Au2In2SnSb (P-4m2)

The starting structure is that of AuIn2 (Fm-3m), with 1/4 of the In replaced by Sb and 1/4 of the In replaced by Sn in one ordered arrangement.

Structure relaxed by PBEsol in the program VASP. Relaxed separately: the machine-learned potential MACE-MPA-0.

Computing times, on virtual CPUs of a shared server
Method | k-points | One run
PBEsol (VASP) | 8×8×6 | not given
SCAN (GPAW) | 8×8×6 | 6.5 min on 8 CPUs
MACE-MPA-0 | n/a | under 1 s on 1 CPU
One run is the wall time to compute the 6-atom cell from scratch, at fixed geometry with those k-points, plus any analysis of its bands, orbitals and charges, which differs between methods.

The density of states is a broadened average over interpolated bands, and can be 20% or more from the value at the Fermi level itself.

The crystal is tetragonal, P-4m2 (No. 115), with a = 4.683 Å, c = 6.665 Å. Its sites are In 1c (1/2, 1/2, 1/2), 1d (0, 0, 1/2); Sn 1b (1/2, 1/2, 0); Sb 1a (0, 0, 0); Au 2g (0, 1/2, 0.257).

Property | PBEsol | MACE-MPA-0
Formation energy (eV/atom) | −0.153 | −0.158
Volume per atom (Å³) | 24.36 | 25.83
Bulk modulus (GPa) | n/a | 60
Density of states at E_F (states/eV per atom) | 0.40 | n/a

It has no band gap in PBEsol.

At 0 K, MACE-MPA-0 finds no imaginary vibration in a supercell of 48 atoms.